Relaxed structures: Ni2Ag4Cu3Sn3

In Ni2Ag4Cu3Sn3, every Ag atom was replaced by Pd or Au. Each began in the structure of Ni2Ag4Cu3Sn3, and the atoms and the lattice relaxed within its symmetry.

Ni2Ag4Cu3Sn3 (P3m1), unstable to distortion according to a learned potential, relaxed in PBEsol (VASP):
{"group": "P3m1", "cell": {"a": 4.419, "c": 11.047}, "sites": [["Ag", "1a", 0, 0, 0.5827], ["Ag", "1b", "1/3", "2/3", 0.2467], ["Ag", "1b", "1/3", "2/3", 0.7496], ["Ag", "1c", "2/3", "1/3", 0.1535], ["Cu", "1b", "1/3", "2/3", 0.4868], ["Cu", "1c", "2/3", "1/3", 0.431], ["Cu", "1c", "2/3", "1/3", 0.9116], ["Ni", "1a", 0, 0, 0.0802], ["Ni", "1a", 0, 0, 0.8548], ["Sn", "1a", 0, 0, 0.3333], ["Sn", "1b", "1/3", "2/3", 0.9952], ["Sn", "1c", "2/3", "1/3", 0.6745]]}

Ni2Pd4Cu3Sn3 (P3m1), unstable to distortion according to a learned potential, relaxed in PBEsol (VASP):
{"group": "P3m1", "cell": {"a": 4.342, "c": 10.654}, "sites": [["Cu", "1b", "1/3", "2/3", 0.5045], ["Cu", "1c", "2/3", "1/3", 0.4192], ["Cu", "1c", "2/3", "1/3", 0.9107], ["Ni", "1a", 0, 0, 0.0707], ["Ni", "1a", 0, 0, 0.8424], ["Pd", "1a", 0, 0, 0.5768], ["Pd", "1b", "1/3", "2/3", 0.2634], ["Pd", "1b", "1/3", "2/3", 0.7577], ["Pd", "1c", "2/3", "1/3", 0.1546], ["Sn", "1a", 0, 0, 0.3229], ["Sn", "1b", "1/3", "2/3", 0.0078], ["Sn", "1c", "2/3", "1/3", 0.6694]]}

Ni2Au4Cu3Sn3 (P3m1), unstable to distortion according to a learned potential, relaxed in PBEsol (VASP):
{"group": "P3m1", "cell": {"a": 4.245, "c": 12.54}, "sites": [["Au", "1a", 0, 0, 0.5638], ["Au", "1b", "1/3", "2/3", 0.2426], ["Au", "1b", "1/3", "2/3", 0.7812], ["Au", "1c", "2/3", "1/3", 0.1356], ["Cu", "1b", "1/3", "2/3", 0.4612], ["Cu", "1c", "2/3", "1/3", 0.4658], ["Cu", "1c", "2/3", "1/3", 0.907], ["Ni", "1a", 0, 0, 0.0604], ["Ni", "1a", 0, 0, 0.8618], ["Sn", "1a", 0, 0, 0.34], ["Sn", "1b", "1/3", "2/3", 0.0004], ["Sn", "1c", "2/3", "1/3", 0.6801]]}

Ni2Pd4Cu3Sn3 (P3m1), held on the lattice of Ni2Ag4Cu3Sn3, relaxed in r2SCAN (VASP):
{"group": "P3m1", "cell": {"a": 4.444, "c": 11.204}, "sites": [["Cu", "1b", "1/3", "2/3", 0.5047], ["Cu", "1c", "2/3", "1/3", 0.4233], ["Cu", "1c", "2/3", "1/3", 0.9092], ["Ni", "1a", 0, 0, 0.0655], ["Ni", "1a", 0, 0, 0.845], ["Pd", "1a", 0, 0, 0.5718], ["Pd", "1b", "1/3", "2/3", 0.2657], ["Pd", "1b", "1/3", "2/3", 0.7631], ["Pd", "1c", "2/3", "1/3", 0.1494], ["Sn", "1a", 0, 0, 0.321], ["Sn", "1b", "1/3", "2/3", 0.0101], ["Sn", "1c", "2/3", "1/3", 0.6711]]}

Ni2Pd4Cu3Sn3 (P3m1), held on the lattice of Ni2Ag4Cu3Sn3, relaxed in PBEsol (VASP):
{"group": "P3m1", "cell": {"a": 4.419, "c": 11.047}, "sites": [["Cu", "1b", "1/3", "2/3", 0.5048], ["Cu", "1c", "2/3", "1/3", 0.4216], ["Cu", "1c", "2/3", "1/3", 0.91], ["Ni", "1a", 0, 0, 0.0671], ["Ni", "1a", 0, 0, 0.8431], ["Pd", "1a", 0, 0, 0.5737], ["Pd", "1b", "1/3", "2/3", 0.2649], ["Pd", "1b", "1/3", "2/3", 0.7612], ["Pd", "1c", "2/3", "1/3", 0.152], ["Sn", "1a", 0, 0, 0.3209], ["Sn", "1b", "1/3", "2/3", 0.01], ["Sn", "1c", "2/3", "1/3", 0.6707]]}
